Relaxed structures: HfOS

In HfOS, every Hf atom was replaced by Zr or Sn. Each began in the structure of HfOS, and the atoms and the lattice relaxed within its symmetry.

HfOS (P213), relaxed in PBEsol (VASP):
{"group": "P2_13", "cell": {"a": 5.629}, "sites": [["Hf", "4a", 0.1798, 0.6798, 0.8202], ["O", "4a", 0.0945, 0.4055, 0.5945], ["S", "4a", 0.0828, 0.9172, 0.4172]]}
